Relaxed structures: LiHg2TlS4

In LiHg2TlS4, one Hg atom in 8 was replaced by Sb or Au. All runs used one cell of 32 atoms, in which the atoms and the lattice relaxed.

Sb substituting for Hg in LiHg2TlS4 (I-42m), 1 in 8, relaxed in r2SCAN:
{"group": "I-4", "cell": {"a": 8.291, "c": 23.706}, "sites": [["Hg", "2a", 0, 0, 0], ["Hg", "2b", 0, 0, 0.5], ["Hg", "2c", 0, 0.5, 0.25], ["Hg", "4e", 0, 0, 0.2453], ["Hg", "4f", 0, 0.5, 0.5024], ["Li", "8g", 0.2489, 0.751, 0.3751], ["S", "8g", 0.0031, 0.2417, 0.6839], ["S", "8g", 0.0115, 0.7516, 0.9351], ["S", "8g", 0.0125, 0.2527, 0.1852], ["S", "8g", 0.0148, 0.7481, 0.4371], ["Sb", "2d", 0, 0.5, 0.75], ["Tl", "8g", 0.2395, 0.7458, 0.1209]]}

Sb substituting for Hg in LiHg2TlS4 (I-42m), 1 in 8, relaxed in PBEsol:
{"group": "I-4", "cell": {"a": 8.225, "c": 23.51}, "sites": [["Hg", "2a", 0, 0, 0], ["Hg", "2b", 0, 0, 0.5], ["Hg", "2c", 0, 0.5, 0.25], ["Hg", "4e", 0, 0, 0.2455], ["Hg", "4f", 0, 0.5, 0.5021], ["Li", "8g", 0.249, 0.7509, 0.3753], ["S", "8g", 0.0043, 0.2405, 0.6839], ["S", "8g", 0.0122, 0.7515, 0.9355], ["S", "8g", 0.0135, 0.2528, 0.1855], ["S", "8g", 0.0154, 0.7482, 0.4374], ["Sb", "2d", 0, 0.5, 0.75], ["Tl", "8g", 0.2397, 0.7461, 0.1211]]}

Au substituting for Hg in LiHg2TlS4 (I-42m), 1 in 8, spin-polarized, relaxed in r2SCAN:
{"group": "I-4", "cell": {"a": 8.184, "c": 23.532}, "sites": [["Au", "2d", 0, 0.5, 0.75], ["Hg", "2a", 0, 0, 0], ["Hg", "2b", 0, 0, 0.5], ["Hg", "2c", 0, 0.5, 0.25], ["Hg", "4e", 0, 0, 0.2534], ["Hg", "4f", 0, 0.5, 0.0012], ["Li", "8g", 0.2484, 0.7497, 0.874], ["S", "8g", 0.0081, 0.2476, 0.1859], ["S", "8g", 0.0084, 0.2595, 0.6869], ["S", "8g", 0.0097, 0.7511, 0.4342], ["S", "8g", 0.0103, 0.7491, 0.9354], ["Tl", "8g", 0.2481, 0.2511, 0.8746]]}

Au substituting for Hg in LiHg2TlS4 (I-42m), 1 in 8, spin-polarized, relaxed in PBEsol:
{"group": "I-4", "cell": {"a": 8.122, "c": 23.349}, "sites": [["Au", "2d", 0, 0.5, 0.75], ["Hg", "2a", 0, 0, 0], ["Hg", "2b", 0, 0, 0.5], ["Hg", "2c", 0, 0.5, 0.25], ["Hg", "4e", 0, 0, 0.2531], ["Hg", "4f", 0, 0.5, 0.0009], ["Li", "8g", 0.2485, 0.7493, 0.8739], ["S", "8g", 0.0088, 0.2478, 0.1862], ["S", "8g", 0.0091, 0.2598, 0.6875], ["S", "8g", 0.011, 0.7509, 0.4347], ["S", "8g", 0.0111, 0.7493, 0.9356], ["Tl", "8g", 0.2484, 0.7487, 0.6253]]}
